Relaxed structures: Hf3N

In Hf3N, a fraction x of the N atoms was replaced by C. Every composition used one cell of 8 atoms with 2 of these sites, and the atoms and the lattice relaxed.

Hf3N (P6322), relaxed in PBEsol (VASP):
{"group": "P6_322", "cell": {"a": 5.51, "c": 5.149}, "sites": [["Hf", "6g", 0, 0.3461, 0.5], ["N", "2d", "1/3", "2/3", 0.75]]}

Hf3N (P6322), relaxed in SCAN (VASP):
{"group": "P6_322", "cell": {"a": 5.513, "c": 5.148}, "sites": [["Hf", "6g", 0, 0.3465, 0.5], ["N", "2d", "1/3", "2/3", 0.75]]}

Hf3N (P6322), relaxed in rMS-RPBEl (VASP):
{"group": "P6_322", "cell": {"a": 5.549, "c": 5.182}, "sites": [["Hf", "6g", 0, 0.3464, 0.5], ["N", "2d", "1/3", "2/3", 0.75]]}

Hf6CN (P312), relaxed in r2SCAN (VASP):
{"group": "P312", "cell": {"a": 5.593, "c": 5.217}, "sites": [["C", "1d", "1/3", "2/3", 0.5], ["Hf", "6l", 0.3467, 0.0006, 0.2484], ["N", "1e", "2/3", "1/3", 0]]}

Hf6CN (P312), relaxed in PBEsol (VASP):
{"group": "P312", "cell": {"a": 5.55, "c": 5.187}, "sites": [["C", "1d", "1/3", "2/3", 0.5], ["Hf", "6l", 0.3461, 0.0007, 0.2481], ["N", "1e", "2/3", "1/3", 0]]}

Hf6CN (P312), relaxed in SCAN (VASP):
{"group": "P312", "cell": {"a": 5.556, "c": 5.181}, "sites": [["C", "1d", "1/3", "2/3", 0.5], ["Hf", "6l", 0.3465, 0.0005, 0.2481], ["N", "1e", "2/3", "1/3", 0]]}

Hf6CN (P312), relaxed in rMS-RPBEl (VASP):
{"group": "P312", "cell": {"a": 5.59, "c": 5.22}, "sites": [["C", "1d", "1/3", "2/3", 0.5], ["Hf", "6l", 0.3464, 0.0004, 0.2483], ["N", "1e", "2/3", "1/3", 0]]}

Hf6CN (P312), relaxed in LDA (SIESTA):
{"group": "P312", "cell": {"a": 5.501, "c": 5.134}, "sites": [["C", "1d", "1/3", "2/3", 0.5], ["Hf", "6l", 0.3451, 0.0007, 0.248], ["N", "1e", "2/3", "1/3", 0]]}

Hf3C (P6322), relaxed in r2SCAN (VASP):
{"group": "P6_322", "cell": {"a": 5.623, "c": 5.276}, "sites": [["C", "2d", "1/3", "2/3", 0.75], ["Hf", "6g", 0, 0.3449, 0.5]]}

Hf3C (P6322), relaxed in PBEsol (VASP):
{"group": "P6_322", "cell": {"a": 5.58, "c": 5.24}, "sites": [["C", "2d", "1/3", "2/3", 0.75], ["Hf", "6g", 0, 0.344, 0.5]]}

Hf3C (P6322), relaxed in SCAN (VASP):
{"group": "P6_322", "cell": {"a": 5.585, "c": 5.237}, "sites": [["C", "2d", "1/3", "2/3", 0.75], ["Hf", "6g", 0, 0.3448, 0.5]]}

Hf3C (P6322), relaxed in rMS-RPBEl (VASP):
{"group": "P6_322", "cell": {"a": 5.618, "c": 5.277}, "sites": [["C", "2d", "1/3", "2/3", 0.75], ["Hf", "6g", 0, 0.3447, 0.5]]}
